Relaxed structures: ZrTaNb2N4

A uniaxial stress strained ZrTaNb2N4 along [0001]. Positive strain is tensile. The atoms and the rest of the lattice relaxed, so that the only stress is the imposed one.

ZrTaNb2N4 (P-6m2), relaxed in rev-vdW-DF2 (CP2K):
{"group": "P-6m2", "cell": {"a": 3.018, "c": 11.168}, "sites": [["N", "2i", "2/3", "1/3", 0.1216], ["N", "2i", "2/3", "1/3", 0.3683], ["Nb", "2h", "1/3", "2/3", 0.2491], ["Ta", "1a", 0, 0, 0], ["Zr", "1b", 0, 0, 0.5]]}

ZrTaNb2N4 (P-6m2), -3% uniaxial strain along [0001], relaxed in r2SCAN (VASP):
{"group": "P-6m2", "cell": {"a": 3.028, "c": 10.845}, "sites": [["N", "2i", "2/3", "1/3", 0.1232], ["N", "2i", "2/3", "1/3", 0.3693], ["Nb", "2h", "1/3", "2/3", 0.2501], ["Ta", "1a", 0, 0, 0], ["Zr", "1b", 0, 0, 0.5]]}

ZrTaNb2N4 (P-6m2), -3% uniaxial strain along [0001], relaxed in PBEsol (Quantum ESPRESSO):
{"group": "P-6m2", "cell": {"a": 3.014, "c": 10.714}, "sites": [["N", "2i", "2/3", "1/3", 0.1231], ["N", "2i", "2/3", "1/3", 0.3693], ["Nb", "2h", "1/3", "2/3", 0.25], ["Ta", "1a", 0, 0, 0], ["Zr", "1b", 0, 0, 0.5]]}

ZrTaNb2N4 (P-6m2), -3% uniaxial strain along [0001], relaxed in rev-vdW-DF2 (CP2K):
{"group": "P-6m2", "cell": {"a": 3.038, "c": 10.833}, "sites": [["N", "2i", "2/3", "1/3", 0.1216], ["N", "2i", "2/3", "1/3", 0.369], ["Nb", "2h", "1/3", "2/3", 0.2494], ["Ta", "1a", 0, 0, 0], ["Zr", "1b", 0, 0, 0.5]]}

ZrTaNb2N4 (P-6m2), -1.5% uniaxial strain along [0001], relaxed in r2SCAN (VASP):
{"group": "P-6m2", "cell": {"a": 3.017, "c": 11.013}, "sites": [["N", "2i", "2/3", "1/3", 0.1232], ["N", "2i", "2/3", "1/3", 0.369], ["Nb", "2h", "1/3", "2/3", 0.2499], ["Ta", "1a", 0, 0, 0], ["Zr", "1b", 0, 0, 0.5]]}

ZrTaNb2N4 (P-6m2), -1.5% uniaxial strain along [0001], relaxed in PBEsol (Quantum ESPRESSO):
{"group": "P-6m2", "cell": {"a": 3.003, "c": 10.879}, "sites": [["N", "2i", "2/3", "1/3", 0.1231], ["N", "2i", "2/3", "1/3", 0.369], ["Nb", "2h", "1/3", "2/3", 0.2498], ["Ta", "1a", 0, 0, 0], ["Zr", "1b", 0, 0, 0.5]]}

ZrTaNb2N4 (P-6m2), -1.5% uniaxial strain along [0001], relaxed in rev-vdW-DF2 (CP2K):
{"group": "P-6m2", "cell": {"a": 3.028, "c": 11.001}, "sites": [["N", "2i", "2/3", "1/3", 0.1216], ["N", "2i", "2/3", "1/3", 0.3687], ["Nb", "2h", "1/3", "2/3", 0.2492], ["Ta", "1a", 0, 0, 0], ["Zr", "1b", 0, 0, 0.5]]}

ZrTaNb2N4 (P-6m2), +1.5% uniaxial strain along [0001], relaxed in r2SCAN (VASP):
{"group": "P-6m2", "cell": {"a": 3.0, "c": 11.349}, "sites": [["N", "2i", "2/3", "1/3", 0.1231], ["N", "2i", "2/3", "1/3", 0.3682], ["Nb", "2h", "1/3", "2/3", 0.2498], ["Ta", "1a", 0, 0, 0], ["Zr", "1b", 0, 0, 0.5]]}

ZrTaNb2N4 (P-6m2), +1.5% uniaxial strain along [0001], relaxed in PBEsol (Quantum ESPRESSO):
{"group": "P-6m2", "cell": {"a": 2.984, "c": 11.211}, "sites": [["N", "2i", "2/3", "1/3", 0.1231], ["N", "2i", "2/3", "1/3", 0.3683], ["Nb", "2h", "1/3", "2/3", 0.2497], ["Ta", "1a", 0, 0, 0], ["Zr", "1b", 0, 0, 0.5]]}

ZrTaNb2N4 (P-6m2), +1.5% uniaxial strain along [0001], relaxed in rev-vdW-DF2 (CP2K):
{"group": "P-6m2", "cell": {"a": 3.009, "c": 11.336}, "sites": [["N", "2i", "2/3", "1/3", 0.1215], ["N", "2i", "2/3", "1/3", 0.368], ["Nb", "2h", "1/3", "2/3", 0.249], ["Ta", "1a", 0, 0, 0], ["Zr", "1b", 0, 0, 0.5]]}

ZrTaNb2N4 (P-6m2), +3% uniaxial strain along [0001], relaxed in r2SCAN (VASP):
{"group": "P-6m2", "cell": {"a": 2.992, "c": 11.516}, "sites": [["N", "2i", "2/3", "1/3", 0.1231], ["N", "2i", "2/3", "1/3", 0.3678], ["Nb", "2h", "1/3", "2/3", 0.2497], ["Ta", "1a", 0, 0, 0], ["Zr", "1b", 0, 0, 0.5]]}

ZrTaNb2N4 (P-6m2), +3% uniaxial strain along [0001], relaxed in PBEsol (Quantum ESPRESSO):
{"group": "P-6m2", "cell": {"a": 2.976, "c": 11.376}, "sites": [["N", "2i", "2/3", "1/3", 0.1231], ["N", "2i", "2/3", "1/3", 0.3679], ["Nb", "2h", "1/3", "2/3", 0.2496], ["Ta", "1a", 0, 0, 0], ["Zr", "1b", 0, 0, 0.5]]}

ZrTaNb2N4 (P-6m2), +3% uniaxial strain along [0001], relaxed in rev-vdW-DF2 (CP2K):
{"group": "P-6m2", "cell": {"a": 3.001, "c": 11.503}, "sites": [["N", "2i", "2/3", "1/3", 0.1214], ["N", "2i", "2/3", "1/3", 0.3676], ["Nb", "2h", "1/3", "2/3", 0.2489], ["Ta", "1a", 0, 0, 0], ["Zr", "1b", 0, 0, 0.5]]}

ZrTaNb2N4 (P-6m2), +3% uniaxial strain along [0001], other dimensions held, relaxed in r2SCAN (VASP):
{"group": "P-6m2", "cell": {"a": 3.008, "c": 11.516}, "sites": [["N", "2i", "2/3", "1/3", 0.123], ["N", "2i", "2/3", "1/3", 0.3678], ["Nb", "2h", "1/3", "2/3", 0.2497], ["Ta", "1a", 0, 0, 0], ["Zr", "1b", 0, 0, 0.5]]}

ZrTaNb2N4 (P-6m2), +3% uniaxial strain along [0001], other dimensions held, relaxed in PBEsol (Quantum ESPRESSO):
{"group": "P-6m2", "cell": {"a": 2.993, "c": 11.376}, "sites": [["N", "2i", "2/3", "1/3", 0.123], ["N", "2i", "2/3", "1/3", 0.3679], ["Nb", "2h", "1/3", "2/3", 0.2496], ["Ta", "1a", 0, 0, 0], ["Zr", "1b", 0, 0, 0.5]]}

ZrTaNb2N4 (P-6m2), +3% uniaxial strain along [0001], other dimensions held, relaxed in rev-vdW-DF2 (CP2K):
{"group": "P-6m2", "cell": {"a": 3.018, "c": 11.503}, "sites": [["N", "2i", "2/3", "1/3", 0.1213], ["N", "2i", "2/3", "1/3", 0.3676], ["Nb", "2h", "1/3", "2/3", 0.2489], ["Ta", "1a", 0, 0, 0], ["Zr", "1b", 0, 0, 0.5]]}
